Relaxed structures: Co2PdNi2

Films of Co2PdNi2 were cut with (001) or (101) faces. Each has the bulk's composition, and bare surfaces. Indices refer to the conventional cell of the ordered crystal (I4/mmm). The in-plane lattice was held at the bulk's, and all atoms relaxed.

Co2PdNi2 (I4/mmm), spin-polarized, relaxed in PBEsol:
{"group": "I4/mmm", "cell": {"a": 2.534, "c": 17.67}, "sites": [["Co", "4e", 0, 0, 0.1088], ["Ni", "4e", 0, 0, 0.2988], ["Pd", "2b", 0, 0, 0.5]]}

The (001) surface of Co2PdNi2 (I4/mmm), 8.8 Å film, spin-polarized, relaxed in PBEsol:
5
Lattice="2.5339 0 0 0 2.5339 0 0 0 20.1111" pbc="T T F"
Ni 0 0 6.56
Co 1.267 1.267 8.12
Pd 0 0 10.056
Co 1.267 1.267 11.991
Ni 0 0 13.551

The (001) surface of Co2PdNi2 (I4/mmm), 8.8 Å film, spin-polarized, relaxed in r2SCAN:
5
Lattice="2.5439 0 0 0 2.5439 0 0 0 20.1111" pbc="T T F"
Ni 0 0 6.505
Co 1.272 1.272 8.079
Pd 0 0 10.056
Co 1.272 1.272 12.032
Ni 0 0 13.606

The (101) surface of Co2PdNi2 (I4/mmm), 10.0 Å film, spin-polarized, relaxed in PBEsol:
20
Lattice="2.5339 0 0 -1.267 8.9254 0 0 0 22.4873" pbc="T T F"
Co 0 1.903 6.69
Ni 0 5.202 7.165
Pd 0 8.724 7.338
Ni 1.267 3.364 8.046
Co 1.267 6.68 8.495
Co 0 1.498 8.96
Ni 0 4.868 9.546
Pd 0 8.391 9.964
Ni 1.267 2.943 10.509
Co 1.267 6.338 10.962
Co 0 1.149 11.526
Ni 0 4.544 11.978
Pd 0 8.022 12.523
Ni 1.267 2.618 12.942
Co 1.267 5.989 13.527
Co 0 0.807 13.992
Ni 0 4.123 14.441
Pd 0 7.688 15.149
Ni 1.267 2.285 15.322
Co 1.267 5.584 15.797

The (101) surface of Co2PdNi2 (I4/mmm), 10.0 Å film, spin-polarized, relaxed in r2SCAN:
20
Lattice="2.5439 0 0 -1.272 9.058 0 0 0 22.4873" pbc="T T F"
Co 0 1.922 6.691
Ni 0 5.251 7.15
Pd 0 8.838 7.305
Ni 1.272 3.412 8.049
Co 1.272 6.771 8.461
Co 0 1.498 8.981
Ni 0 4.942 9.543
Pd 0 8.475 9.951
Ni 1.272 3.022 10.506
Co 1.272 6.424 11.006
Co 0 1.174 11.481
Ni 0 4.576 11.981
Pd 0 8.181 12.536
Ni 1.272 2.656 12.944
Co 1.272 6.1 13.506
Co 0 0.827 14.026
Ni 0 4.185 14.438
Pd 0 7.818 15.183
Ni 1.272 2.347 15.337
Co 1.272 5.676 15.796
